Relaxed structures: Mo2AsP

Films of Mo2AsP with (100) faces were cut to different thicknesses. Each has the bulk's composition, and bare surfaces. Indices refer to the conventional cell of the ordered crystal (Pmn21). The in-plane lattice was held at the bulk's, and all atoms relaxed.

Mo2AsP (Pmn21), relaxed in PBEsol (GPAW):
{"group": "Pmn2_1", "cell": {"a": 3.262, "b": 5.829, "c": 6.324}, "sites": [["As", "2a", 0, 0.4367, 0.065], ["Mo", "2a", 0, 0.2496, 0.6877], ["Mo", "2a", 0, 0.7754, 0.8128], ["P", "2a", 0, 0.9352, 0.4345]]}

The (100) surface of Mo2AsP (Pmn21), 4.9 Å film, relaxed in PBEsol (GPAW):
12
Lattice="5.8291 0 0 0 6.3245 0 0 0 16.2618" pbc="T T F"
As 2.584 2.802 6.343
P 5.481 0.353 6.482
Mo 1.404 5.1 6.749
Mo 4.511 4.381 6.842
Mo 1.265 1.145 8.131
Mo 4.307 2.046 8.131
P 0.504 3.444 8.131
As 3.252 6.039 8.131
Mo 4.511 4.381 9.419
Mo 1.404 5.1 9.513
P 5.481 0.353 9.78
As 2.584 2.802 9.918

The (100) surface of Mo2AsP (Pmn21), 6.5 Å film, relaxed in PBEsol (GPAW):
16
Lattice="5.8291 0 0 0 6.3245 0 0 0 17.8927" pbc="T T F"
As 2.578 2.805 6.421
P 5.463 0.321 6.527
Mo 1.398 5.081 6.743
Mo 4.491 4.389 6.768
Mo 4.368 2.008 8.146
P 0.41 3.535 8.133
As 3.284 5.972 8.132
Mo 1.288 1.188 8.161
Mo 4.542 4.35 9.732
Mo 1.461 5.17 9.746
P 5.419 0.373 9.759
As 2.545 2.81 9.761
Mo 1.338 1.227 11.125
Mo 4.431 1.919 11.149
P 0.367 3.483 11.365
As 3.251 5.967 11.472

The (100) surface of Mo2AsP (Pmn21), 8.2 Å film, relaxed in PBEsol (GPAW):
20
Lattice="5.8291 0 0 0 6.3245 0 0 0 19.5236" pbc="T T F"
As 2.579 2.797 6.389
P 5.462 0.331 6.524
Mo 4.492 4.375 6.741
Mo 1.387 5.073 6.722
Mo 1.312 1.171 8.104
Mo 4.366 2.013 8.083
P 0.395 3.539 8.142
As 3.292 5.958 8.11
P 5.469 0.453 9.762
As 2.574 2.745 9.762
Mo 4.542 4.367 9.762
Mo 1.447 5.164 9.762
Mo 1.312 1.171 11.419
Mo 4.366 2.013 11.441
P 0.395 3.539 11.381
As 3.292 5.958 11.414
Mo 4.492 4.375 12.783
Mo 1.387 5.073 12.801
P 5.462 0.331 12.999
As 2.579 2.797 13.135

The (100) surface of Mo2AsP (Pmn21), 9.8 Å film, relaxed in PBEsol (GPAW):
24
Lattice="5.8291 0 0 0 6.3245 0 0 0 21.1545" pbc="T T F"
As 2.567 2.803 6.37
P 5.452 0.323 6.503
Mo 4.491 4.368 6.764
Mo 1.383 5.071 6.754
Mo 1.295 1.158 8.089
Mo 4.349 2.017 8.069
P 0.405 3.506 8.143
As 3.297 5.976 8.103
As 2.568 2.743 9.748
Mo 4.52 4.378 9.722
Mo 1.431 5.146 9.703
P 5.46 0.456 9.758
Mo 1.31 1.216 11.432
P 0.369 3.618 11.396
As 3.261 5.905 11.407
Mo 4.398 1.984 11.451
P 5.424 0.344 13.012
As 2.532 2.814 13.052
Mo 4.534 4.321 13.065
Mo 1.48 5.179 13.085
Mo 1.338 1.206 14.39
Mo 4.447 1.909 14.401
P 0.377 3.486 14.652
As 3.262 5.965 14.785
